Relaxed structures: RuAl2

In RuAl2, every Ru atom was replaced by Fe or Co. Each began in the structure of RuAl2, and the atoms and the lattice relaxed within its symmetry.

RuAl2 (I4/mmm), relaxed in optPBE-vdW (VASP):
{"group": "I4/mmm", "cell": {"a": 3.16, "c": 8.47}, "sites": [["Al", "4e", 0, 0, 0.3404], ["Ru", "2a", 0, 0, 0]]}

RuAl2 (I4/mmm), relaxed in rSCAN (VASP):
{"group": "I4/mmm", "cell": {"a": 3.123, "c": 8.422}, "sites": [["Al", "4e", 0, 0, 0.3409], ["Ru", "2a", 0, 0, 0]]}

FeAl2 (I4/mmm), relaxed in r2SCAN (VASP):
{"group": "I4/mmm", "cell": {"a": 2.966, "c": 8.472}, "sites": [["Al", "4e", 0, 0, 0.3473], ["Fe", "2a", 0, 0, 0]]}

FeAl2 (I4/mmm), relaxed in optPBE-vdW (VASP):
{"group": "I4/mmm", "cell": {"a": 3.009, "c": 8.52}, "sites": [["Al", "4e", 0, 0, 0.3468], ["Fe", "2a", 0, 0, 0]]}

FeAl2 (I4/mmm), relaxed in LDA (GPAW):
{"group": "I4/mmm", "cell": {"a": 2.948, "c": 8.387}, "sites": [["Al", "4e", 0, 0, 0.3474], ["Fe", "2a", 0, 0, 0]]}

CoAl2 (I4/mmm), relaxed in optPBE-vdW (VASP):
{"group": "I4/mmm", "cell": {"a": 3.056, "c": 8.33}, "sites": [["Al", "4e", 0, 0, 0.346], ["Co", "2a", 0, 0, 0]]}

CoAl2 (I4/mmm), relaxed in rSCAN (VASP):
{"group": "I4/mmm", "cell": {"a": 3.004, "c": 8.297}, "sites": [["Al", "4e", 0, 0, 0.3468], ["Co", "2a", 0, 0, 0]]}

CoAl2 (I4/mmm), held on the lattice of RuAl2, relaxed in r2SCAN (VASP):
{"group": "I4/mmm", "cell": {"a": 3.123, "c": 8.434}, "sites": [["Al", "4e", 0, 0, 0.3465], ["Co", "2a", 0, 0, 0]]}

CoAl2 (I4/mmm), held on the lattice of RuAl2, relaxed in PBEsol (VASP):
{"group": "I4/mmm", "cell": {"a": 3.122, "c": 8.421}, "sites": [["Al", "4e", 0, 0, 0.3467], ["Co", "2a", 0, 0, 0]]}

CoAl2 (I4/mmm), held on the lattice of RuAl2, relaxed in optPBE-vdW (VASP):
{"group": "I4/mmm", "cell": {"a": 3.16, "c": 8.467}, "sites": [["Al", "4e", 0, 0, 0.3461], ["Co", "2a", 0, 0, 0]]}

CoAl2 (I4/mmm), held on the lattice of RuAl2, relaxed in LDA (GPAW):
{"group": "I4/mmm", "cell": {"a": 3.104, "c": 8.358}, "sites": [["Al", "4e", 0, 0, 0.3469], ["Co", "2a", 0, 0, 0]]}
